Relaxed structures: InGa3AlSb5

One point defect at a time was put into InGa3AlSb5: Al-on-Ga antisite (site 1 of 3); Sb vacancy (next to 2 Ga and 2 In); Sb vacancy (next to 1 Al and 3 Ga). The perfect cell has 30 atoms. Its lattice was held, and the atoms relaxed.

InGa3AlSb5 (P1), relaxed in PBEsol:
30
Lattice="-1.6863 -4.3873 5.9641 1.6863 -8.7747 -5.9641 11.3869 2.1937 0.0013" pbc="T T T"
Sb 10.518 -6.579 -5.031
Sb 3.252 -8.775 -3.864
Ga 10.165 -8.775 -3.559
Ga 10.165 -4.387 -3.559
Sb 7.699 -8.772 -2.601
Sb 7.699 -4.385 -2.601
Ga 2.902 -6.583 -2.407
Sb 0.418 -10.967 -1.469
Sb 0.418 -6.58 -1.469
Sb 0.418 -2.192 -1.469
Ga 7.224 -6.58 -1.179
Ga 7.224 -2.192 -1.179
Sb 4.682 -10.97 -0.451
Sb 4.682 -6.583 -0.451
Sb 4.682 -2.195 -0.451
Al 11.331 -6.581 -0.013
Al 11.331 -2.193 -0.013
Sb 8.832 -6.579 0.933
Sb 8.832 -2.192 0.933
In 4.224 -8.778 1.197
In 4.224 -4.39 1.197
In 4.224 -0.003 1.197
Sb 1.565 -8.775 2.1
Sb 1.565 -4.388 2.1
Ga 8.479 -4.387 2.405
Sb 6.012 -4.385 3.363
Ga 1.216 -6.583 3.557
Ga 1.216 -2.195 3.557
Ga 5.538 -2.192 4.785
Al 9.645 -2.193 5.951

A neutral Al-on-Ga antisite (site 1 of 3) in InGa3AlSb5 (P1), 30-atom cell, relaxed in PBEsol:
30
Lattice="-1.6863 -4.3873 5.9641 1.6863 -8.7747 -5.9641 11.3869 2.1937 0.0013" pbc="T T T"
Sb 10.518 -6.58 -5.03
Sb 3.252 -8.787 -3.869
Ga 10.164 -8.774 -3.557
Ga 10.159 -4.388 -3.56
Sb 7.697 -8.772 -2.6
Sb 7.696 -4.387 -2.601
Al 2.905 -6.581 -2.409
Sb 0.418 -10.967 -1.468
Sb 11.795 -4.385 -1.466
Sb 0.416 -2.194 -1.472
Ga 7.234 -6.58 -1.174
Ga 7.224 -2.193 -1.179
Sb 4.681 -10.969 -0.45
Sb 4.683 -2.196 -0.452
Sb 4.695 -6.581 -0.447
Al 11.332 -6.578 -0.014
Al 11.326 -2.193 -0.012
Sb 8.836 -6.581 0.935
Sb 8.829 -2.19 0.935
In 4.226 -8.775 1.197
In 4.225 -4.39 1.2
In 4.226 -0.005 1.196
Sb 1.567 -8.763 2.094
Sb 1.564 -4.388 2.099
Ga 8.477 -4.388 2.404
Sb 6.012 -4.384 3.364
Ga 1.215 -6.577 3.558
Ga 1.215 -2.201 3.557
Ga 5.537 -2.193 4.788
Al 9.645 -2.197 5.948

A neutral Sb vacancy (next to 2 Ga and 2 In) in InGa3AlSb5 (P1), 30-atom cell, relaxed in PBEsol:
29
Lattice="-1.6863 -4.3873 5.9641 1.6863 -8.7747 -5.9641 11.3869 2.1937 0.0013" pbc="T T T"
Sb 10.5 -6.599 -5.059
In 5.977 -8.74 -4.798
Sb 3.3 -8.797 -3.867
Ga 10.077 -4.426 -3.531
Ga 2.673 -6.465 -2.807
Sb 7.695 -8.795 -2.573
Sb 7.542 -4.474 -2.637
Ga 2.973 -10.953 -2.315
Sb 0.437 -10.965 -1.474
Sb 11.775 -4.367 -1.438
Sb 0.422 -2.236 -1.414
Ga 7.215 -2.303 -1.147
Ga 6.926 -6.713 -1.024
Sb 4.669 -2.379 -0.36
Sb 4.683 -10.696 -0.314
Al 11.333 -10.966 -0.012
Al -0.007 -8.794 0.04
Al 11.322 -2.196 0.1
In 4.648 -7.892 0.809
Sb 8.823 -6.602 0.945
Sb 8.798 -2.256 0.993
In 4.227 -4.834 1.129
Sb 1.867 -8.64 1.98
Sb 1.611 -4.41 2.186
Ga 8.482 -0.004 2.404
Ga 8.452 -4.449 2.483
Sb 5.953 -4.491 3.379
Ga 1.225 -6.623 3.61
Ga 5.47 -2.234 4.747

A neutral Sb vacancy (next to 1 Al and 3 Ga) in InGa3AlSb5 (P1), 30-atom cell, relaxed in PBEsol:
29
Lattice="-1.6863 -4.3873 5.9641 1.6863 -8.7747 -5.9641 11.3869 2.1937 0.0013" pbc="T T T"
Al 11.876 -6.61 -5.511
In 5.802 -8.717 -4.771
Sb 2.965 -8.807 -3.978
Ga 10.427 -4.653 -3.854
Ga 10.483 -8.499 -3.743
Sb 7.897 -8.69 -2.769
Sb 7.896 -4.413 -2.732
Ga 2.932 -6.621 -2.426
Ga 2.836 -10.959 -2.3
Sb 0.434 -6.611 -1.52
Sb 11.67 -9.001 -1.316
Ga 7.327 -6.565 -1.257
Sb 11.632 0.169 -1.281
Ga 7.301 -2.235 -1.228
Ga 7.711 -10.853 -1.057
Sb 4.9 -10.948 -0.517
Sb 4.753 -6.589 -0.478
Sb 4.707 -2.184 -0.453
Al 11.39 -6.636 -0.063
Al 11.295 -2.204 -0.063
Sb 8.886 -6.6 0.916
Sb 8.827 -2.195 0.966
In 4.242 -8.811 1.202
In 4.189 -4.394 1.21
Sb 1.547 -8.736 2.141
Sb 1.513 -4.387 2.116
Ga 8.501 -4.427 2.452
Sb 6.024 -4.358 3.381
Ga 1.103 -6.538 3.657
